Relaxed structures: PbTi2SnO6

Hydrostatic pressure was applied to PbTi2SnO6. The atoms and the lattice relaxed at each pressure.

PbTi2SnO6 (P4/mmm), unstable to distortion according to a learned potential, relaxed in LDA+U (SIESTA):
{"group": "P4/mmm", "cell": {"a": 3.906, "c": 7.811}, "sites": [["O", "1c", 0.5, 0.5, 0], ["O", "1d", 0.5, 0.5, 0.5], ["O", "4i", 0, 0.5, 0.2478], ["Pb", "1b", 0, 0, 0.5], ["Sn", "1a", 0, 0, 0], ["Ti", "2h", 0.5, 0.5, 0.2488]]}

PbTi2SnO6 (P4/mmm), at 3 GPa, relaxed in PBE (VASP):
{"group": "P4/mmm", "cell": {"a": 3.936, "c": 7.871}, "sites": [["O", "1c", 0.5, 0.5, 0], ["O", "1d", 0.5, 0.5, 0.5], ["O", "4i", 0, 0.5, 0.2475], ["Pb", "1b", 0, 0, 0.5], ["Sn", "1a", 0, 0, 0], ["Ti", "2h", 0.5, 0.5, 0.2486]]}

PbTi2SnO6 (P4/mmm), at 3 GPa, relaxed in LDA+U (SIESTA):
{"group": "P4/mmm", "cell": {"a": 3.888, "c": 7.773}, "sites": [["O", "1c", 0.5, 0.5, 0], ["O", "1d", 0.5, 0.5, 0.5], ["O", "4i", 0, 0.5, 0.2477], ["Pb", "1b", 0, 0, 0.5], ["Sn", "1a", 0, 0, 0], ["Ti", "2h", 0.5, 0.5, 0.2488]]}

PbTi2SnO6 (P4/mmm), at 6 GPa, relaxed in PBE (VASP):
{"group": "P4/mmm", "cell": {"a": 3.916, "c": 7.83}, "sites": [["O", "1c", 0.5, 0.5, 0], ["O", "1d", 0.5, 0.5, 0.5], ["O", "4i", 0, 0.5, 0.2475], ["Pb", "1b", 0, 0, 0.5], ["Sn", "1a", 0, 0, 0], ["Ti", "2h", 0.5, 0.5, 0.2486]]}

PbTi2SnO6 (P4/mmm), at 6 GPa, relaxed in LDA+U (SIESTA):
{"group": "P4/mmm", "cell": {"a": 3.87, "c": 7.739}, "sites": [["O", "1c", 0.5, 0.5, 0], ["O", "1d", 0.5, 0.5, 0.5], ["O", "4i", 0, 0.5, 0.2476], ["Pb", "1b", 0, 0, 0.5], ["Sn", "1a", 0, 0, 0], ["Ti", "2h", 0.5, 0.5, 0.2488]]}

PbTi2SnO6 (P4/mmm), at 12 GPa, relaxed in PBE (VASP):
{"group": "P4/mmm", "cell": {"a": 3.879, "c": 7.757}, "sites": [["O", "1c", 0.5, 0.5, 0], ["O", "1d", 0.5, 0.5, 0.5], ["O", "4i", 0, 0.5, 0.2474], ["Pb", "1b", 0, 0, 0.5], ["Sn", "1a", 0, 0, 0], ["Ti", "2h", 0.5, 0.5, 0.2487]]}

PbTi2SnO6 (P4/mmm), at 12 GPa, relaxed in LDA+U (SIESTA):
{"group": "P4/mmm", "cell": {"a": 3.837, "c": 7.672}, "sites": [["O", "1c", 0.5, 0.5, 0], ["O", "1d", 0.5, 0.5, 0.5], ["O", "4i", 0, 0.5, 0.2475], ["Pb", "1b", 0, 0, 0.5], ["Sn", "1a", 0, 0, 0], ["Ti", "2h", 0.5, 0.5, 0.2489]]}
